Tetragonal CsBaClI2 from first principles

CsBaClI2 was modelled from CsPbClI2 (P4/mmm; itself made from CsPbI3 by substitution) by replacing Pb by Ba.

PBE: plane-wave DFT (VASP), gave the structure
HSE06@PBE: hybrid DFT (GPAW), at the PBE geometry
MACE-MPA-0: machine-learned potential, relaxed for itself

Computing times, on virtual CPUs of a shared server
Method | k-points | One run
PBE (VASP) | 4×4×5 | not given
LAK (VASP) | 4×4×5 | not given
HSE06@PBE (GPAW) | 3×3×3 | 45 s on 2 CPUs
MACE-MPA-0 | n/a | under 1 s on 1 CPU
One run is the wall time to compute the 5-atom cell from scratch, at fixed geometry with those k-points, plus any analysis of its bands, orbitals and charges, which differs between methods.

A machine-learned potential finds that this structure, once disturbed, distorts and gains at least 52 meV per atom. The HSE06@PBE k-mesh misses a band edge, which was reached by a step of 0.13 eV along the PBE bands. Spin-orbit coupling is left out of the properties listed below, though the crystal holds I. The formation energy's elemental references include the I2 molecule.

data_CsBaClI2
_symmetry_space_group_name_H-M 'P4/mmm'
_symmetry_Int_Tables_number 123
_cell_length_a 6.851
_cell_length_b 6.851
_cell_length_c 5.966
_cell_angle_alpha 90
_cell_angle_beta 90
_cell_angle_gamma 90
loop_
_atom_site_label
_atom_site_fract_x
_atom_site_fract_y
_atom_site_fract_z
Cl1 0 0 0.5
I1 0 0.5 0
Cs1 0.5 0.5 0.5
Ba1 0 0 0

Cs has 8 I at 4.54 Å; Ba has 2 Cl at 2.98 and 4 I at 3.43 Å.

At 0 K, MACE-MPA-0 finds it unstable, with imaginary vibration at the zone centre (down to 33i cm⁻¹).

Property | Method and value
Band gap (eV) | PBE gives 3.70, HSE06@PBE gives 4.60
Formation energy (eV/atom) | PBE gives −1.944, MACE-MPA-0 gives −2.003
Volume per atom (Å³) | PBE gives 56.01, MACE-MPA-0 gives 56.87
Bulk modulus (GPa) | MACE-MPA-0 gives 12
Harmonic-mean electron mass (m_e) | PBE gives 0.394

In PBE the gap is indirect; the valence edge is mainly I p; the conduction edge is mainly I s and Cs s.